Relaxed structures: MgLa3O

One point defect at a time was put into MgLa3O: La vacancy; Mg-on-La antisite. The perfect cell has 40 atoms. Its lattice was held, and the atoms relaxed.

A neutral La vacancy in MgLa3O (Pm-3m), 40-atom cell, relaxed in r2SCAN:
{"group": "P4/mmm", "cell": {"a": 10.248, "c": 10.248}, "sites": [["La", "1b", 0, 0, 0.5], ["La", "1c", 0.5, 0.5, 0], ["La", "1d", 0.5, 0.5, 0.5], ["La", "2e", 0, 0.5, 0.5], ["La", "2f", 0, 0.5, 0], ["La", "8s", 0, 0.2437, 0.2391], ["La", "8t", 0.2476, 0.5, 0.2515], ["Mg", "4j", 0.2583, 0.2583, 0], ["Mg", "4k", 0.2469, 0.2469, 0.5], ["O", "2g", 0, 0, 0.255], ["O", "2h", 0.5, 0.5, 0.252], ["O", "4i", 0, 0.5, 0.2502]]}

A neutral La vacancy in MgLa3O (Pm-3m), 40-atom cell, relaxed in PBEsol:
{"group": "P4/mmm", "cell": {"a": 10.089, "c": 10.089}, "sites": [["La", "1b", 0, 0, 0.5], ["La", "1c", 0.5, 0.5, 0], ["La", "1d", 0.5, 0.5, 0.5], ["La", "2e", 0, 0.5, 0.5], ["La", "2f", 0, 0.5, 0], ["La", "8s", 0, 0.2436, 0.2406], ["La", "8t", 0.2477, 0.5, 0.252], ["Mg", "4j", 0.2585, 0.2585, 0], ["Mg", "4k", 0.2464, 0.2464, 0.5], ["O", "2g", 0, 0, 0.248], ["O", "2h", 0.5, 0.5, 0.2511], ["O", "4i", 0, 0.5, 0.2503]]}

A neutral Mg-on-La antisite in MgLa3O (Pm-3m), 40-atom cell, relaxed in r2SCAN:
{"group": "P4/mmm", "cell": {"a": 10.248, "c": 10.248}, "sites": [["La", "1b", 0, 0, 0.5], ["La", "1c", 0.5, 0.5, 0], ["La", "1d", 0.5, 0.5, 0.5], ["La", "2e", 0, 0.5, 0.5], ["La", "2f", 0, 0.5, 0], ["La", "8s", 0, 0.2451, 0.2428], ["La", "8t", 0.2482, 0.5, 0.2504], ["Mg", "1a", 0, 0, 0], ["Mg", "4j", 0.2511, 0.2511, 0], ["Mg", "4k", 0.2478, 0.2478, 0.5], ["O", "2g", 0, 0, 0.241], ["O", "2h", 0.5, 0.5, 0.2498], ["O", "4i", 0, 0.5, 0.2514]]}

A neutral Mg-on-La antisite in MgLa3O (Pm-3m), 40-atom cell, relaxed in PBEsol:
{"group": "P4/mmm", "cell": {"a": 10.089, "c": 10.089}, "sites": [["La", "1b", 0, 0, 0.5], ["La", "1c", 0.5, 0.5, 0], ["La", "1d", 0.5, 0.5, 0.5], ["La", "2e", 0, 0.5, 0.5], ["La", "2f", 0, 0.5, 0], ["La", "8s", 0, 0.2458, 0.244], ["La", "8t", 0.2486, 0.5, 0.2506], ["Mg", "1a", 0, 0, 0], ["Mg", "4j", 0.2509, 0.2509, 0], ["Mg", "4k", 0.2477, 0.2477, 0.5], ["O", "2g", 0, 0, 0.2409], ["O", "2h", 0.5, 0.5, 0.2495], ["O", "4i", 0, 0.5, 0.2511]]}
